Relaxed structures: Y5Cu4Ga

In Y5Cu4Ga, one Ga atom in 4 was replaced by Si or Ge. All runs used one cell of 40 atoms, in which the atoms and the lattice relaxed.

Si substituting for Ga in Y5Cu4Ga (P4/mmm), 1 in 4, relaxed in r2SCAN:
{"group": "I4/mmm", "cell": {"a": 6.954, "c": 34.937}, "sites": [["Cu", "4e", 0, 0, 0.1003], ["Cu", "4e", 0, 0, 0.2015], ["Cu", "4e", 0, 0, 0.2998], ["Cu", "4e", 0, 0, 0.3953], ["Cu", "8g", 0, 0.5, 0.1012], ["Cu", "8g", 0, 0.5, 0.2014], ["Ga", "2a", 0, 0, 0], ["Ga", "4c", 0, 0.5, 0], ["Si", "2b", 0, 0, 0.5], ["Y", "8f", 0.25, 0.25, 0.25], ["Y", "16m", 0.2479, 0.2479, 0.4478], ["Y", "16m", 0.2491, 0.2491, 0.1511]]}

Si substituting for Ga in Y5Cu4Ga (P4/mmm), 1 in 4, relaxed in PBEsol:
{"group": "I4/mmm", "cell": {"a": 6.872, "c": 34.543}, "sites": [["Cu", "4e", 0, 0, 0.1003], ["Cu", "4e", 0, 0, 0.2016], ["Cu", "4e", 0, 0, 0.2998], ["Cu", "4e", 0, 0, 0.3952], ["Cu", "8g", 0, 0.5, 0.1014], ["Cu", "8g", 0, 0.5, 0.2013], ["Ga", "2a", 0, 0, 0], ["Ga", "4c", 0, 0.5, 0], ["Si", "2b", 0, 0, 0.5], ["Y", "8f", 0.25, 0.25, 0.25], ["Y", "16m", 0.2476, 0.2476, 0.4477], ["Y", "16m", 0.249, 0.249, 0.1512]]}

Ge substituting for Ga in Y5Cu4Ga (P4/mmm), 1 in 4, relaxed in r2SCAN:
{"group": "I4/mmm", "cell": {"a": 6.959, "c": 34.968}, "sites": [["Cu", "4e", 0, 0, 0.1007], ["Cu", "4e", 0, 0, 0.2015], ["Cu", "4e", 0, 0, 0.2999], ["Cu", "4e", 0, 0, 0.395], ["Cu", "8g", 0, 0.5, 0.1014], ["Cu", "8g", 0, 0.5, 0.2014], ["Ga", "2a", 0, 0, 0], ["Ga", "4c", 0, 0.5, 0], ["Ge", "2b", 0, 0, 0.5], ["Y", "8f", 0.25, 0.25, 0.25], ["Y", "16m", 0.249, 0.249, 0.4475], ["Y", "16m", 0.2492, 0.2492, 0.1512]]}

Ge substituting for Ga in Y5Cu4Ga (P4/mmm), 1 in 4, relaxed in PBEsol:
{"group": "I4/mmm", "cell": {"a": 6.877, "c": 34.588}, "sites": [["Cu", "4e", 0, 0, 0.1009], ["Cu", "4e", 0, 0, 0.2015], ["Cu", "4e", 0, 0, 0.2997], ["Cu", "4e", 0, 0, 0.395], ["Cu", "8g", 0, 0.5, 0.1017], ["Cu", "8g", 0, 0.5, 0.2014], ["Ga", "2a", 0, 0, 0], ["Ga", "4c", 0, 0.5, 0], ["Ge", "2b", 0, 0, 0.5], ["Y", "8f", 0.25, 0.25, 0.25], ["Y", "16m", 0.2489, 0.2489, 0.4474], ["Y", "16m", 0.2491, 0.2491, 0.1514]]}
